Relaxed structures: In2Ga2BAs5

Biaxial strain was applied to In2Ga2BAs5 in the (0001) plane. Positive strain is tensile. Indices refer to the conventional cell of the ordered crystal (R3m). The atoms and the rest of the lattice relaxed, so that the only stress is the imposed one.

In2Ga2BAs5 (R3m), relaxed in PBEsol (VASP):
{"group": "R3m", "cell": {"a": 4.005, "c": 49.75}, "sites": [["As", "3a", 0, 0, 0.1572], ["As", "3a", 0, 0, 0.3504], ["As", "3a", 0, 0, 0.5438], ["As", "3a", 0, 0, 0.7496], ["As", "3a", 0, 0, 0.9518], ["B", "3a", 0, 0, 0.1984], ["Ga", "3a", 0, 0, 0.0006], ["Ga", "3a", 0, 0, 0.3996], ["In", "3a", 0, 0, 0.5966], ["In", "3a", 0, 0, 0.8021]]}

In2Ga2BAs5 (R3m), -1.5% biaxial strain in the (0001) plane, relaxed in r2SCAN (VASP):
{"group": "R3m", "cell": {"a": 3.961, "c": 50.169}, "sites": [["As", "3a", 0, 0, 0.0478], ["As", "3a", 0, 0, 0.2504], ["As", "3a", 0, 0, 0.4559], ["As", "3a", 0, 0, 0.6494], ["As", "3a", 0, 0, 0.8427], ["B", "3a", 0, 0, 0.8018], ["Ga", "3a", 0, 0, 0.6007], ["Ga", "3a", 0, 0, 0.9995], ["In", "3a", 0, 0, 0.1982], ["In", "3a", 0, 0, 0.4035]]}

In2Ga2BAs5 (R3m), -1.5% biaxial strain in the (0001) plane, relaxed in PBEsol (VASP):
{"group": "R3m", "cell": {"a": 3.945, "c": 50.134}, "sites": [["As", "3a", 0, 0, 0.1575], ["As", "3a", 0, 0, 0.3507], ["As", "3a", 0, 0, 0.5439], ["As", "3a", 0, 0, 0.7498], ["As", "3a", 0, 0, 0.9521], ["B", "3a", 0, 0, 0.1984], ["Ga", "3a", 0, 0, 0.0004], ["Ga", "3a", 0, 0, 0.3994], ["In", "3a", 0, 0, 0.5962], ["In", "3a", 0, 0, 0.8018]]}

In2Ga2BAs5 (R3m), -3% biaxial strain in the (0001) plane, relaxed in r2SCAN (VASP):
{"group": "R3m", "cell": {"a": 3.901, "c": 50.533}, "sites": [["As", "3a", 0, 0, 0.1576], ["As", "3a", 0, 0, 0.3509], ["As", "3a", 0, 0, 0.5441], ["As", "3a", 0, 0, 0.7498], ["As", "3a", 0, 0, 0.9524], ["B", "3a", 0, 0, 0.1983], ["Ga", "3a", 0, 0, 0.0003], ["Ga", "3a", 0, 0, 0.3991], ["In", "3a", 0, 0, 0.5961], ["In", "3a", 0, 0, 0.8015]]}

In2Ga2BAs5 (R3m), -3% biaxial strain in the (0001) plane, relaxed in PBEsol (VASP):
{"group": "R3m", "cell": {"a": 3.885, "c": 50.527}, "sites": [["As", "3a", 0, 0, 0.1578], ["As", "3a", 0, 0, 0.3509], ["As", "3a", 0, 0, 0.5439], ["As", "3a", 0, 0, 0.75], ["As", "3a", 0, 0, 0.9524], ["B", "3a", 0, 0, 0.1985], ["Ga", "3a", 0, 0, 0.0002], ["Ga", "3a", 0, 0, 0.3991], ["In", "3a", 0, 0, 0.5958], ["In", "3a", 0, 0, 0.8015]]}

In2Ga2BAs5 (R3m), -4.5% biaxial strain in the (0001) plane, relaxed in r2SCAN (VASP):
{"group": "R3m", "cell": {"a": 3.841, "c": 50.904}, "sites": [["As", "3a", 0, 0, 0.1579], ["As", "3a", 0, 0, 0.3511], ["As", "3a", 0, 0, 0.5441], ["As", "3a", 0, 0, 0.75], ["As", "3a", 0, 0, 0.9527], ["B", "3a", 0, 0, 0.1983], ["Ga", "3a", 0, 0, 0.0001], ["Ga", "3a", 0, 0, 0.3989], ["In", "3a", 0, 0, 0.5957], ["In", "3a", 0, 0, 0.8012]]}

In2Ga2BAs5 (R3m), -4.5% biaxial strain in the (0001) plane, relaxed in PBEsol (VASP):
{"group": "R3m", "cell": {"a": 3.825, "c": 50.975}, "sites": [["As", "3a", 0, 0, 0.1582], ["As", "3a", 0, 0, 0.3512], ["As", "3a", 0, 0, 0.5439], ["As", "3a", 0, 0, 0.7502], ["As", "3a", 0, 0, 0.9527], ["B", "3a", 0, 0, 0.1985], ["Ga", "3a", 0, 0, 0.3989], ["Ga", "3a", 0, 0, 0], ["In", "3a", 0, 0, 0.5953], ["In", "3a", 0, 0, 0.8012]]}

In2Ga2BAs5 (R3m), -4.5% biaxial strain in the (0001) plane, other dimensions held, relaxed in r2SCAN (VASP):
{"group": "R3m", "cell": {"a": 3.841, "c": 49.811}, "sites": [["As", "3a", 0, 0, 0.1577], ["As", "3a", 0, 0, 0.3509], ["As", "3a", 0, 0, 0.544], ["As", "3a", 0, 0, 0.7498], ["As", "3a", 0, 0, 0.9526], ["B", "3a", 0, 0, 0.1986], ["Ga", "3a", 0, 0, 0.0003], ["Ga", "3a", 0, 0, 0.399], ["In", "3a", 0, 0, 0.5959], ["In", "3a", 0, 0, 0.8012]]}

In2Ga2BAs5 (R3m), -4.5% biaxial strain in the (0001) plane, other dimensions held, relaxed in PBEsol (VASP):
{"group": "R3m", "cell": {"a": 3.825, "c": 49.75}, "sites": [["As", "3a", 0, 0, 0.158], ["As", "3a", 0, 0, 0.351], ["As", "3a", 0, 0, 0.5438], ["As", "3a", 0, 0, 0.7499], ["As", "3a", 0, 0, 0.9525], ["B", "3a", 0, 0, 0.1988], ["Ga", "3a", 0, 0, 0.0002], ["Ga", "3a", 0, 0, 0.3991], ["In", "3a", 0, 0, 0.5955], ["In", "3a", 0, 0, 0.8012]]}
